Crystal record: La2Os4Ga3CuC2 (I4mm)

This crystal was derived from LaRu2Zn2C (P4/mmm) by replacing Ru by Os, then replacing Zn by Ga, then replacing 25% of the Ga by Cu in an ordered pattern.

Structure relaxed by r2SCAN in a DFT program. Also run on that structure: the hybrid HSEsol+SOC. Relaxed separately: the hybrid HSE06 and PBEsol.

Computing times, on virtual CPUs of a shared AMD EPYC server
Method | k-points | One run
r2SCAN | 6×6×6 | 84 s on 1 CPU
PBEsol | 6×6×6 | 51 s on 1 CPU
r2SCAN+SOC | 6×6×6 | 2.4 min on 2 CPUs
HSEsol+SOC | 6×6×6 | 6.8 min on 16 CPUs
HSE06 | 6×6×6 | 85 s on 8 CPUs
One run is the wall time to compute the 12-atom cell from scratch, at fixed geometry with those k-points, plus any analysis of its bands, orbitals and charges, which differs between methods.

A machine-learned potential finds that this structure, once disturbed, distorts and gains at least 11 meV per atom. The formation energy's elemental references include diamond-cubic C. HSE06 tends to make a metal's bands too wide and its moments too large, so a GGA is often nearer to measurement. HSEsol+SOC tends to make a metal's bands too wide and its moments too large, so a GGA is often nearer to measurement. HSEsol is HSE06's screened hybrid on PBEsol in place of PBE. The density of states is a broadened average over interpolated bands, and can be 20% or more from the value at the Fermi level itself.

The crystal is tetragonal, I4mm (No. 107), with a = 5.825 Å, c = 11.279 Å. Its sites are C 4b (0, 1/2, 0.2495); Cu 2a (0, 0, 0.1050); Ga 2a (0, 0, 0.6114), 2a (0, 0, 0.3859), 2a (0, 0, 0.8917); Os 8c (0.251, 0.251, 0.2507); La 4b (0, 1/2, 0.0021).

Property | Method and value
Formation energy (eV/atom) | r2SCAN gives −0.322, HSE06 gives −0.324, PBEsol gives −0.269
Volume per atom (Å³) | r2SCAN gives 15.95, HSE06 gives 15.86, PBEsol gives 15.62
Bulk modulus (GPa) | PBEsol gives 189
Density of states within 0.4 eV of E_F (states/eV per atom) | r2SCAN gives 0.31, HSE06 gives 0.22, PBEsol gives 0.35, HSEsol+SOC gives 0.23
Shear modulus (GPa) | PBEsol gives 115
Debye temperature from elasticity (K) | PBEsol gives 412

It has no band gap in r2SCAN. It has none in HSEsol+SOC or HSE06 either. The machine-learned potential PET-MAD-S 1.6 disagrees on the shear modulus, giving 82 GPa.

At 0 K, PBEsol finds it unstable, with imaginary vibration at the zone centre (down to 94i cm⁻¹).